Relaxed structures: Ca2AgAuAs2

The outermost plane of Ag on both faces of a (11-20) film of Ca2AgAuAs2 was replaced by Li, Cu or Hg. The film has 24 atoms in its cell. They relaxed, at the in-plane lattice that an earlier step gave it.

A (11-20) film of Ca2AgAuAs2, about 9 Å thick, relaxed in PBEsol:
24
Lattice="7.768 0 0 0 7.6206 0 0 0 19.6006" pbc="T T F"
As 3.884 1.607 6.288
As 0 6.053 6.432
Ag 0 0.922 6.58
Ca 1.944 3.856 6.742
Ca 5.824 3.856 6.742
Au 3.884 6.799 6.769
As 0 2.531 8.566
As 3.884 5.046 8.625
Au 3.884 2.356 8.72
Ca 1.918 7.589 8.737
Ca 5.85 7.589 8.737
Ag 0 5.14 8.805
Ag 0 1.33 10.796
Ca 1.918 3.779 10.864
Ca 5.85 3.779 10.864
Au 3.884 6.166 10.881
As 3.884 1.236 10.976
As 0 6.341 11.034
Au 3.884 2.989 12.832
Ca 1.944 0.046 12.859
Ca 5.824 0.046 12.859
Ag 0 4.732 13.021
As 0 2.243 13.169
As 3.884 5.417 13.312

A (11-20) film of Ca2AgAuAs2, about 9 Å thick, relaxed in r2SCAN:
24
Lattice="7.768 0 0 0 7.6206 0 0 0 19.6006" pbc="T T F"
As 3.884 1.638 6.22
As 0 6.036 6.386
Ag 0 0.917 6.512
Ca 1.947 3.862 6.704
Ca 5.821 3.862 6.704
Au 3.884 6.834 6.738
As 0 2.508 8.547
As 3.884 5.068 8.608
Au 3.884 2.317 8.688
Ca 1.91 7.581 8.726
Ca 5.858 7.581 8.726
Ag 0 5.139 8.788
Ag 0 1.329 10.813
Ca 1.91 3.771 10.874
Ca 5.858 3.771 10.874
Au 3.884 6.127 10.912
As 3.884 1.258 10.992
As 0 6.318 11.054
Ca 1.947 0.052 12.897
Ca 5.821 0.052 12.897
Au 3.884 3.023 12.862
Ag 0 4.728 13.089
As 0 2.226 13.214
As 3.884 5.448 13.38

A (11-20) film of Ca2AgAuAs2, about 9 Å thick, with Li for the outermost Ag, relaxed in PBEsol:
24
Lattice="7.768 0 0 0 7.6206 0 0 0 20.0237" pbc="T T F"
Li 0 0.907 6.419
As 3.884 1.675 6.427
As 0 6.119 6.834
Ca 1.948 3.939 7.004
Ca 5.82 3.939 7.004
Au 3.884 6.877 6.982
As 0 2.402 8.634
Au 3.884 2.323 8.888
As 3.884 5.084 8.855
Ca 1.868 7.531 8.925
Ca 5.9 7.531 8.925
Ag 0 5.017 9.127
Ag 0 1.207 10.897
Ca 1.868 3.721 11.099
Ca 5.9 3.721 11.099
Au 3.884 6.133 11.136
As 3.884 1.274 11.168
As 0 6.212 11.39
Ca 1.948 0.128 13.02
Ca 5.82 0.128 13.02
Au 3.884 3.067 13.041
As 0 2.309 13.189
Li 0 4.718 13.604
As 3.884 5.485 13.596

A (11-20) film of Ca2AgAuAs2, about 9 Å thick, with Li for the outermost Ag, relaxed in r2SCAN:
24
Lattice="7.768 0 0 0 7.6206 0 0 0 20.0237" pbc="T T F"
Li 0 0.896 6.374
As 3.884 1.709 6.355
As 0 6.12 6.795
Ca 1.951 3.943 6.968
Ca 5.817 3.943 6.968
Au 3.884 6.917 6.954
As 0 2.381 8.612
As 3.884 5.109 8.838
Au 3.884 2.269 8.852
Ca 1.862 7.52 8.918
Ca 5.906 7.52 8.918
Ag 0 5.015 9.112
Ag 0 1.204 10.912
Ca 1.862 3.71 11.106
Ca 5.906 3.71 11.106
As 3.884 1.299 11.186
Au 3.884 6.079 11.171
As 0 6.192 11.412
Ca 1.951 0.133 13.055
Ca 5.817 0.133 13.055
Au 3.884 3.107 13.07
As 0 2.31 13.228
Li 0 4.707 13.65
As 3.884 5.519 13.669

A (11-20) film of Ca2AgAuAs2, about 9 Å thick, with Cu for the outermost Ag, relaxed in PBEsol:
24
Lattice="7.768 0 0 0 7.6206 0 0 0 20.0237" pbc="T T F"
As 3.884 1.649 6.488
As 0 6.177 6.715
Ca 1.937 3.877 6.952
Ca 5.831 3.877 6.952
Au 3.884 6.842 6.977
Cu 0 0.838 7.051
As 0 2.469 8.729
As 3.884 5.058 8.822
Au 3.884 2.338 8.925
Ag 0 5.101 9.027
Ca 1.928 7.56 8.976
Ca 5.84 7.56 8.976
Ag 0 1.291 10.997
Ca 1.928 3.75 11.047
Ca 5.84 3.75 11.047
Au 3.884 6.148 11.099
As 3.884 1.248 11.202
As 0 6.279 11.295
Au 3.884 3.032 13.047
Cu 0 4.648 12.973
Ca 1.937 0.066 13.071
Ca 5.831 0.066 13.071
As 0 2.366 13.309
As 3.884 5.459 13.536

A (11-20) film of Ca2AgAuAs2, about 9 Å thick, with Cu for the outermost Ag, relaxed in r2SCAN:
24
Lattice="7.768 0 0 0 7.6206 0 0 0 20.0237" pbc="T T F"
As 3.884 1.686 6.416
As 0 6.165 6.673
Ca 1.937 3.886 6.911
Ca 5.831 3.886 6.911
Cu 0 0.822 7.015
Au 3.884 6.886 6.951
As 0 2.448 8.706
As 3.884 5.081 8.804
Au 3.884 2.291 8.89
Ag 0 5.102 9.012
Ca 1.924 7.546 8.978
Ca 5.844 7.546 8.978
Ag 0 1.291 11.011
Ca 1.924 3.736 11.046
Ca 5.844 3.736 11.046
Au 3.884 6.101 11.134
As 3.884 1.27 11.22
As 0 6.258 11.317
Cu 0 4.633 13.009
Ca 1.937 0.075 13.113
Ca 5.831 0.075 13.113
Au 3.884 3.076 13.072
As 0 2.354 13.351
As 3.884 5.497 13.607

A (11-20) film of Ca2AgAuAs2, about 9 Å thick, with Hg for the outermost Ag, relaxed in PBEsol:
24
Lattice="7.768 0 0 0 7.6206 0 0 0 20.0237" pbc="T T F"
Hg 0 1.246 6.169
As 3.884 1.536 6.583
As 0 6.177 6.757
Ca 1.899 3.796 6.89
Ca 5.869 3.796 6.89
Au 3.884 6.688 6.944
As 3.884 4.994 8.835
Ca 1.878 7.613 8.822
Ca 5.89 7.613 8.822
As 0 2.493 8.881
Au 3.884 2.381 8.981
Ag 0 5.01 9.002
Ag 0 1.199 11.022
Au 3.884 6.192 11.042
As 0 6.304 11.142
As 3.884 1.183 11.189
Ca 1.878 3.803 11.201
Ca 5.89 3.803 11.201
Au 3.884 2.877 13.08
Ca 1.899 7.607 13.134
Ca 5.869 7.607 13.134
As 0 2.366 13.267
As 3.884 5.346 13.441
Hg 0 5.057 13.855

A (11-20) film of Ca2AgAuAs2, about 9 Å thick, with Hg for the outermost Ag, relaxed in r2SCAN:
24
Lattice="7.768 0 0 0 7.6206 0 0 0 20.0237" pbc="T T F"
Hg 0 1.262 6.015
As 3.884 1.554 6.568
As 0 6.177 6.732
Ca 1.893 3.791 6.845
Ca 5.875 3.791 6.845
Au 3.884 6.69 6.894
As 3.884 5.003 8.811
Ca 1.873 7.615 8.784
Ca 5.895 7.615 8.784
As 0 2.476 8.875
Au 3.884 2.373 8.989
Ag 0 4.996 8.99
Ag 0 1.186 11.033
Au 3.884 6.183 11.035
As 0 6.286 11.149
As 3.884 1.193 11.212
Ca 1.873 3.805 11.24
Ca 5.895 3.805 11.24
Au 3.884 2.88 13.129
Ca 1.893 7.601 13.178
Ca 5.875 7.601 13.178
As 0 2.367 13.292
As 3.884 5.364 13.455
Hg 0 5.072 14.009
